Relaxed structures: WMo2

Films of WMo2 with (0001) faces were cut to different thicknesses. Each has the bulk's composition, and bare surfaces. Indices refer to the conventional cell of the ordered crystal (P-3m1). On the cubic axes of the simpler crystal in which Mo and W aren't told apart, (0001) is of the type {111}. The in-plane lattice was held at the bulk's, and all atoms relaxed.

The (0001) surface of WMo2 (P-3m1), 5.4 Å film, relaxed in r2SCAN (VASP):
6
Lattice="4.4715 0 0 -2.2357 3.8724 0 0 0 17.5458" pbc="T T F"
Mo 2.236 1.291 6.766
W 0 0 7.512
Mo 0 2.582 8.242
Mo 2.236 1.291 9.304
W 0 0 10.034
Mo 0 2.582 10.78

The (0001) surface of WMo2 (P-3m1), 5.4 Å film, relaxed in PBEsol (GPAW):
6
Lattice="4.437 0 0 -2.2185 3.8426 0 0 0 17.5458" pbc="T T F"
Mo 2.219 1.281 6.769
W 0 0 7.517
Mo 0 2.562 8.239
Mo 2.219 1.281 9.307
W 0 0 10.029
Mo 0 2.562 10.777

The (0001) surface of WMo2 (P-3m1), 8.2 Å film, relaxed in r2SCAN (VASP):
9
Lattice="4.4715 0 0 -2.2357 3.8724 0 0 0 20.2674" pbc="T T F"
Mo 2.236 1.291 6.735
W 0 0 7.467
Mo 0 2.582 8.232
Mo 2.236 1.291 9.201
W 0 0 10.134
Mo 0 2.582 11.067
Mo 2.236 1.291 12.036
W 0 0 12.8
Mo 0 2.582 13.532

The (0001) surface of WMo2 (P-3m1), 8.2 Å film, relaxed in PBEsol (GPAW):
9
Lattice="4.437 0 0 -2.2185 3.8426 0 0 0 20.2674" pbc="T T F"
Mo 2.219 1.281 6.759
W 0 0 7.481
Mo 0 2.562 8.229
Mo 2.219 1.281 9.22
W 0 0 10.134
Mo 0 2.562 11.047
Mo 2.219 1.281 12.038
W 0 0 12.786
Mo 0 2.562 13.508

The (0001) surface of WMo2 (P-3m1), 10.9 Å film, relaxed in r2SCAN (VASP):
12
Lattice="4.4715 0 0 -2.2357 3.8724 0 0 0 22.989" pbc="T T F"
Mo 2.236 1.291 6.731
W 0 0 7.479
Mo 0 2.582 8.218
Mo 2.236 1.291 9.198
W 0 0 10.097
Mo 0 2.582 11.034
Mo 2.236 1.291 11.955
W 0 0 12.892
Mo 0 2.582 13.791
Mo 2.236 1.291 14.771
W 0 0 15.51
Mo 0 2.582 16.258

The (0001) surface of WMo2 (P-3m1), 10.9 Å film, relaxed in PBEsol (GPAW):
12
Lattice="4.437 0 0 -2.2185 3.8426 0 0 0 22.989" pbc="T T F"
Mo 2.219 1.281 6.762
W 0 0 7.499
Mo 0 2.562 8.226
Mo 2.219 1.281 9.222
W 0 0 10.106
Mo 0 2.562 11.033
Mo 2.219 1.281 11.956
W 0 0 12.883
Mo 0 2.562 13.767
Mo 2.219 1.281 14.763
W 0 0 15.49
Mo 0 2.562 16.227

The (0001) surface of WMo2 (P-3m1), 13.6 Å film, relaxed in r2SCAN (VASP):
15
Lattice="4.4715 0 0 -2.2357 3.8724 0 0 0 25.7106" pbc="T T F"
Mo 2.236 1.291 6.717
W 0 0 7.461
Mo 0 2.582 8.2
Mo 2.236 1.291 9.193
W 0 0 10.108
Mo 0 2.582 11.037
Mo 2.236 1.291 11.934
W 0 0 12.855
Mo 0 2.582 13.777
Mo 2.236 1.291 14.673
W 0 0 15.603
Mo 0 2.582 16.518
Mo 2.236 1.291 17.51
W 0 0 18.249
Mo 0 2.582 18.994

The (0001) surface of WMo2 (P-3m1), 13.6 Å film, relaxed in PBEsol (GPAW):
15
Lattice="4.437 0 0 -2.2185 3.8426 0 0 0 25.7106" pbc="T T F"
Mo 2.219 1.281 6.764
W 0 0 7.498
Mo 0 2.562 8.229
Mo 2.219 1.281 9.23
W 0 0 10.13
Mo 0 2.562 11.051
Mo 2.219 1.281 11.942
W 0 0 12.855
Mo 0 2.562 13.768
Mo 2.219 1.281 14.659
W 0 0 15.581
Mo 0 2.562 16.48
Mo 2.219 1.281 17.482
W 0 0 18.212
Mo 0 2.562 18.946
